Relaxed structures: Ge3N4

In Ge3N4, one Ge atom in 12 (site 1 of 2) was replaced by Li, Co or Zn. All runs used one cell of 28 atoms, in which the atoms and the lattice relaxed.

Ge3N4 (P31c), relaxed in HISS:
{"group": "P31c", "cell": {"a": 8.156, "c": 5.894}, "sites": [["Ge", "6c", 0.0821, 0.5116, 0.0007], ["Ge", "6c", 0.0862, 0.8329, 0.2957], ["N", "2a", 0, 0, 0.2955], ["N", "2b", "1/3", "2/3", 0.9447], ["N", "6c", 0.0044, 0.6848, 0.0415], ["N", "6c", 0.0445, 0.3886, 0.2729]]}

Li substituting for Ge (site 1 of 2) in Ge3N4 (P31c), 1 in 12, spin-polarized, relaxed in r2SCAN:
28
Lattice="0.0331 0.0384 5.9669 8.2816 0.0252 0.0461 -4.1188 7.1037 0.0231" pbc="T T T"
Li 0.286 6.56 0.069
N -0.024 4.652 0.427
Ge 1.762 0.599 1.221
Ge 3.806 5.333 1.246
Ge 6.942 1.256 1.324
N 4.169 7.133 1.314
N 5.332 0.379 1.442
N 1.818 2.452 1.388
N 5.392 4.395 1.407
N -1.228 2.38 2.73
N 2.639 0.086 2.764
N 2.87 4.854 2.767
Ge 4.392 0.62 3.014
Ge 2.486 3.063 3.007
Ge 5.616 3.538 3.033
N 4.18 2.418 3.361
N 8.284 0.058 4.222
Ge -0.315 1.837 4.224
Ge 2.771 5.971 4.233
Ge -2.365 6.552 4.258
N 1.143 6.76 4.291
N 1.281 2.774 4.381
N -2.316 4.701 4.355
N 6.931 2.282 5.747
N 2.868 4.89 5.737
N -1.497 7.119 5.741
Ge 1.505 3.672 5.983
Ge -1.676 4.066 5.959

Li substituting for Ge (site 1 of 2) in Ge3N4 (P31c), 1 in 12, spin-polarized, relaxed in HSE06:
28
Lattice="0.0365 0.0365 5.9799 8.2775 0.0292 0.0509 -4.1132 7.0953 0.0186" pbc="T T T"
Li 0.254 6.538 0.09
N -0.006 4.621 0.432
Ge 1.78 0.561 1.199
Ge 6.961 1.274 1.328
Ge 3.809 5.336 1.256
N 4.168 7.128 1.329
N 5.33 0.402 1.433
N 1.818 2.432 1.395
N 5.379 4.378 1.412
N -1.242 2.361 2.746
N 2.643 0.077 2.772
N 2.846 4.86 2.768
Ge 4.36 0.656 2.995
Ge 2.473 3.06 3.003
Ge 5.619 3.543 3.041
N 4.175 2.431 3.365
N 8.289 0.071 4.244
Ge -0.312 1.843 4.237
Ge 2.837 5.942 4.247
Ge -2.336 6.565 4.295
N 1.172 6.776 4.288
N 1.267 2.802 4.374
N -2.311 4.697 4.351
N 6.926 2.29 5.762
N 2.868 4.886 5.759
N -1.495 7.067 5.764
Ge 1.53 3.634 5.998
Ge -1.682 4.082 5.964

Li substituting for Ge (site 1 of 2) in Ge3N4 (P31c), 1 in 12, spin-polarized, relaxed in HISS:
28
Lattice="0.0166 0.0329 5.9343 8.2219 0.0163 0.0233 -4.0966 7.0653 0.028" pbc="T T T"
N -0.031 4.653 0.324
Ge 3.772 5.285 1.231
Ge 1.706 0.624 1.274
Ge 6.887 1.238 1.299
N 4.12 7.08 1.295
N 5.269 0.396 1.429
N 1.787 2.447 1.38
N 5.37 4.373 1.383
N -1.231 2.353 2.725
N 2.869 4.815 2.743
N 2.605 0.085 2.757
Ge 4.37 0.585 3.034
Ge 2.472 3.054 2.991
Ge 5.562 3.495 2.996
N 4.14 2.387 3.293
Ge -0.326 1.802 4.206
Ge 2.682 5.934 4.193
Ge -2.402 6.482 4.194
N 4.109 7.095 4.21
N -2.308 4.661 4.341
N 1.126 6.723 4.26
N 1.273 2.731 4.359
N 2.553 0.044 5.689
N 6.898 2.252 5.709
N 2.834 4.849 5.697
Ge 1.493 3.643 5.937
Ge -1.698 4.001 5.927
Li 0.338 6.594 5.948

Co substituting for Ge (site 1 of 2) in Ge3N4 (P31c), 1 in 12, spin-polarized, relaxed in r2SCAN:
28
Lattice="0.0064 0.0065 5.9576 8.2307 0.0149 0.0086 -4.1022 7.1127 0.0035" pbc="T T T"
Ge 1.433 3.644 0.006
N -0.008 4.722 0.355
Ge 1.726 0.615 1.234
Ge 6.842 1.215 1.236
Ge 3.78 5.32 1.218
N 4.125 7.124 1.233
N 5.229 0.356 1.361
N 1.801 2.448 1.364
N 5.357 4.376 1.368
N 2.62 0.044 2.744
N -1.287 2.291 2.72
N 2.829 4.848 2.73
Ge 4.37 0.599 2.967
Ge 2.455 3.058 2.986
Ge 5.561 3.5 2.987
N 4.134 2.388 3.336
Ge -0.327 1.808 4.198
Ge 2.737 5.932 4.201
Ge -2.375 6.504 4.197
N 4.126 7.129 4.191
N -2.332 4.672 4.346
N 1.137 6.828 4.325
N 1.253 2.753 4.351
N 6.927 2.272 5.701
N 2.812 4.861 5.703
N -1.499 7.093 5.717
Co 0.258 6.559 5.943
Ge -1.663 4.05 5.958

Co substituting for Ge (site 1 of 2) in Ge3N4 (P31c), 1 in 12, spin-polarized, relaxed in PBEsol (doubtful):
28
Lattice="0.0259 -0.0099 5.9461 8.2495 0.0444 0.0355 -4.0861 7.0786 -0.0295" pbc="T T T"
Co 0.353 6.454 0.048
N -0.014 4.775 0.307
N 0.025 0 1.201
Ge 1.784 0.571 1.2
Ge 6.886 1.237 1.235
Ge 3.793 5.335 1.222
N 1.798 2.432 1.345
N 5.282 0.325 1.363
N 5.361 4.38 1.378
N 2.65 0.043 2.74
N -1.292 2.267 2.7
N 2.822 4.859 2.721
Ge 4.394 0.594 3.001
Ge 2.467 3.055 2.959
Ge 5.563 3.49 2.982
N 4.137 2.388 3.334
N 0.024 -0.003 4.174
Ge -0.313 1.799 4.173
Ge 2.771 5.943 4.206
Ge -2.32 6.469 4.167
N 1.257 2.764 4.319
N -2.34 4.633 4.293
N 1.17 6.852 4.386
N -1.245 2.284 5.688
N 2.85 4.839 5.69
N -1.403 6.933 5.682
Ge 1.484 3.621 5.939
Ge -1.684 4.068 5.913

Zn substituting for Ge (site 1 of 2) in Ge3N4 (P31c), 1 in 12, spin-polarized, relaxed in r2SCAN:
28
Lattice="0.0165 0.0431 5.9745 8.2803 0.0084 0.0229 -4.1328 7.1218 0.0402" pbc="T T T"
Zn 0.261 6.594 0.093
N -0.006 4.673 0.402
Ge 1.746 0.599 1.227
Ge 3.803 5.324 1.236
Ge 6.926 1.25 1.302
N 4.137 7.134 1.301
N 1.802 2.45 1.384
N 5.388 4.38 1.389
N 5.297 0.412 1.453
N -1.259 2.363 2.744
N 2.63 0.073 2.764
N 2.864 4.856 2.751
Ge 2.471 3.07 2.998
Ge 5.598 3.523 3.018
Ge 4.384 0.597 3.051
N 4.16 2.406 3.352
Ge -0.328 1.838 4.232
Ge 2.731 5.965 4.218
N 4.136 7.159 4.237
Ge -2.399 6.558 4.271
N 1.15 6.81 4.345
N 1.259 2.79 4.367
N -2.334 4.705 4.358
N 6.96 2.3 5.749
N 2.852 4.888 5.73
N -1.576 7.119 5.774
Ge 1.495 3.664 5.976
Ge -1.691 4.091 5.97

Zn substituting for Ge (site 1 of 2) in Ge3N4 (P31c), 1 in 12, spin-polarized, relaxed in PBEsol:
28
Lattice="0.0138 0.0395 5.9714 8.3037 0.0065 0.019 -4.1462 7.1281 0.0377" pbc="T T T"
Zn 0.272 6.576 0.081
N -0.016 4.688 0.412
Ge 1.751 0.602 1.221
Ge 3.806 5.323 1.229
Ge 6.913 1.234 1.286
N 4.148 7.14 1.291
N 5.306 0.4 1.424
N 1.81 2.449 1.385
N 5.398 4.388 1.387
N -1.276 2.36 2.735
N 2.642 0.077 2.759
N 2.876 4.847 2.752
Ge 4.412 0.6 3.006
Ge 2.482 3.055 3.006
Ge 5.602 3.523 3.016
N 4.171 2.4 3.375
N 8.293 0.036 4.184
Ge -0.332 1.847 4.22
Ge 2.739 5.963 4.212
Ge -2.404 6.557 4.257
N 1.163 6.847 4.347
N 1.266 2.778 4.374
N -2.357 4.708 4.361
N 6.99 2.307 5.739
N 2.848 4.883 5.722
N -1.57 7.11 5.766
Ge 1.468 3.676 5.986
Ge -1.687 4.105 5.976

Zn substituting for Ge (site 1 of 2) in Ge3N4 (P31c), 1 in 12, spin-polarized, relaxed in HSE06:
28
Lattice="0.0142 0.0438 5.9862 8.2838 0.0038 0.0198 -4.1386 7.1203 0.0427" pbc="T T T"
Zn 0.253 6.612 0.055
N 0 4.655 0.346
Ge 1.747 0.582 1.233
Ge 3.803 5.323 1.242
Ge 6.966 1.258 1.318
N 4.134 7.125 1.322
N 1.785 2.442 1.394
N 5.392 4.378 1.393
N 5.307 0.411 1.461
N 2.627 0.076 2.779
N -1.264 2.366 2.765
N 2.86 4.853 2.753
Ge 2.466 3.067 2.998
Ge 5.596 3.522 3.024
Ge 4.371 0.605 3.077
N 4.156 2.411 3.334
Ge 2.733 5.963 4.225
Ge -0.336 1.828 4.254
Ge -2.408 6.573 4.298
N 1.154 6.798 4.323
N 4.131 7.154 4.26
N 1.25 2.793 4.371
N -2.336 4.708 4.367
N 2.85 4.885 5.745
N 6.946 2.288 5.768
N -1.594 7.123 5.796
Ge 1.527 3.633 5.981
Ge -1.725 4.079 5.975

Zn substituting for Ge (site 1 of 2) in Ge3N4 (P31c), 1 in 12, spin-polarized, relaxed in HISS:
28
Lattice="0.0135 0.0396 5.9478 8.2307 0.0024 0.0189 -4.1132 7.077 0.0381" pbc="T T T"
N -0.004 4.618 0.329
Ge 1.737 0.578 1.227
Ge 3.779 5.29 1.235
Ge 6.927 1.247 1.306
N 4.109 7.08 1.312
N 5.273 0.408 1.449
N 1.774 2.427 1.387
N 5.355 4.345 1.382
N -1.261 2.34 2.749
N 2.846 4.824 2.737
N 2.608 0.07 2.762
Ge 2.448 3.052 2.98
Ge 5.561 3.495 3.004
Ge 4.338 0.6 3.06
N 4.127 2.395 3.298
Ge -0.332 1.812 4.225
Ge 2.713 5.927 4.198
N 4.105 7.106 4.23
N 1.239 2.78 4.341
N -2.321 4.674 4.338
Ge -2.394 6.528 4.267
N 1.147 6.755 4.28
N 6.907 2.267 5.731
N 2.829 4.856 5.712
N -1.591 7.086 5.752
Ge 1.524 3.603 5.944
Ge -1.724 4.041 5.935
Zn 0.26 6.615 5.983
